Relaxed structures: HfZrCN

Films of HfZrCN with (010) faces were cut to different thicknesses. Each has the bulk's composition, and bare surfaces. Indices refer to the conventional cell of the ordered crystal (P21/m). On the hexagonal axes of the simpler crystal in which C and N aren't told apart, (010) is of the type {11-20}. The in-plane lattice was held at the bulk's, and all atoms relaxed.

The (010) surface of HfZrCN (P21/m), 4.9 Å film, relaxed in PBEsol (Quantum ESPRESSO):
12
Lattice="5.6207 -0.0003 0 -1.873 5.2942 0 0 0 16.2389" pbc="T T F"
C -0.453 5.28 6.474
Hf 5.09 1.381 6.623
N 3.346 2.623 6.642
Zr 1.422 3.945 6.602
C 4.225 0.014 8.119
Zr 2.319 1.305 8.119
N 0.432 2.637 8.119
Hf -1.404 3.996 8.119
Hf 5.09 1.381 9.615
N 3.346 2.623 9.597
Zr 1.422 3.945 9.637
C -0.453 5.28 9.765

The (010) surface of HfZrCN (P21/m), 6.5 Å film, relaxed in PBEsol (Quantum ESPRESSO):
16
Lattice="5.6207 -0.0003 0 -1.873 5.2942 0 0 0 17.8584" pbc="T T F"
C 1.407 0 6.529
Zr 1.412 3.947 6.631
Hf 5.127 1.372 6.667
N 3.34 2.625 6.65
C 4.227 0.006 8.038
Zr 2.338 1.314 8.035
Hf -1.403 3.991 8.015
N 0.436 2.64 8.051
Hf 5.151 1.303 9.844
N 3.312 2.654 9.807
Zr 1.41 3.98 9.823
C -0.479 5.288 9.821
Zr 2.336 1.347 11.228
N 0.408 2.669 11.208
Hf -1.379 3.922 11.191
C 2.34 5.293 11.329

The (010) surface of HfZrCN (P21/m), 8.1 Å film, relaxed in PBEsol (Quantum ESPRESSO):
20
Lattice="5.6207 -0.0003 0 -1.873 5.2942 0 0 0 19.4778" pbc="T T F"
C -0.461 5.292 6.511
Zr 1.415 3.947 6.62
Hf 5.112 1.37 6.655
N 3.34 2.626 6.66
C 4.227 0.007 8.064
Zr 2.328 1.303 8.063
N 0.435 2.637 8.064
Hf -1.402 3.991 8.068
Hf 5.149 1.317 9.739
N 3.318 2.659 9.739
Zr 1.4 3.977 9.739
C -0.48 5.287 9.739
C 4.227 0.007 11.414
Zr 2.328 1.303 11.415
N 0.435 2.637 11.414
Hf -1.402 3.991 11.41
Hf 5.112 1.37 12.823
N 3.34 2.626 12.818
Zr 1.415 3.947 12.858
C -0.461 5.292 12.966

The (010) surface of HfZrCN (P21/m), 9.7 Å film, relaxed in PBEsol (Quantum ESPRESSO):
24
Lattice="5.6207 -0.0003 0 -1.873 5.2942 0 0 0 21.0973" pbc="T T F"
C 1.416 0 6.512
Hf 5.117 1.378 6.641
Zr 1.414 3.956 6.583
N 3.341 2.629 6.662
C 4.228 0.013 8.066
Zr 2.329 1.31 8.059
N 0.436 2.639 8.064
Hf -1.396 4 8.052
Zr 1.407 3.983 9.734
C -0.48 5.287 9.747
Hf 5.147 1.314 9.768
N 3.316 2.66 9.753
C 4.228 0.007 11.35
N 0.432 2.634 11.344
Hf -1.399 3.98 11.329
Zr 2.341 1.31 11.363
Hf 5.144 1.294 13.046
N 3.312 2.655 13.033
Zr 1.419 3.984 13.039
C -0.481 5.281 13.032
N 0.407 2.665 14.436
Zr 2.334 1.338 14.514
Hf -1.369 3.916 14.456
C 4.205 -0.001 14.585
